Relaxed structures: Sr2H2ClBr

A uniaxial stress strained Sr2H2ClBr along [100]. Positive strain is tensile. The atoms and the rest of the lattice relaxed, so that the only stress is the imposed one.

Sr2H2ClBr (P4mm), -1.6% uniaxial strain along [100], relaxed in PBEsol (VASP):
{"group": "Pmm2", "cell": {"a": 4.048, "b": 4.117, "c": 7.144}, "sites": [["Br", "1a", 0, 0, 0.3548], ["Cl", "1d", 0.5, 0.5, 0.66], ["H", "1b", 0, 0.5, 0.9977], ["H", "1c", 0.5, 0, 0.9986], ["Sr", "1a", 0, 0, 0.8009], ["Sr", "1d", 0.5, 0.5, 0.188]]}

Sr2H2ClBr (P4mm), -0.8% uniaxial strain along [100], relaxed in PBEsol (VASP):
{"group": "Pmm2", "cell": {"a": 4.081, "b": 4.114, "c": 7.109}, "sites": [["Br", "1a", 0, 0, 0.3542], ["Cl", "1d", 0.5, 0.5, 0.6596], ["H", "1b", 0, 0.5, 0.9981], ["H", "1c", 0.5, 0, 0.9985], ["Sr", "1a", 0, 0, 0.8012], ["Sr", "1d", 0.5, 0.5, 0.1885]]}

Sr2H2ClBr (P4mm), +0.8% uniaxial strain along [100], relaxed in PBEsol (VASP):
{"group": "Pmm2", "cell": {"a": 4.11, "b": 4.147, "c": 7.041}, "sites": [["Br", "1a", 0, 0, 0.6471], ["Cl", "1d", 0.5, 0.5, 0.3413], ["H", "1b", 0, 0.5, 0.0016], ["H", "1c", 0.5, 0, 0.0013], ["Sr", "1a", 0, 0, 0.1982], ["Sr", "1d", 0.5, 0.5, 0.8105]]}

Sr2H2ClBr (P4mm), +1.6% uniaxial strain along [100], relaxed in PBEsol (VASP):
{"group": "Pmm2", "cell": {"a": 4.108, "b": 4.179, "c": 7.008}, "sites": [["Br", "1a", 0, 0, 0.6478], ["Cl", "1d", 0.5, 0.5, 0.3417], ["H", "1b", 0, 0.5, 0.0017], ["H", "1c", 0.5, 0, 0.0011], ["Sr", "1a", 0, 0, 0.1978], ["Sr", "1d", 0.5, 0.5, 0.81]]}

Sr2H2ClBr (P4mm), +1.6% uniaxial strain along [100], other dimensions held, relaxed in PBEsol (VASP):
{"group": "Pmm2", "cell": {"a": 4.114, "b": 4.179, "c": 7.071}, "sites": [["Br", "1a", 0, 0, 0.6473], ["Cl", "1d", 0.5, 0.5, 0.3406], ["H", "1b", 0, 0.5, 0.0017], ["H", "1c", 0.5, 0, 0.0013], ["Sr", "1a", 0, 0, 0.1981], ["Sr", "1d", 0.5, 0.5, 0.811]]}
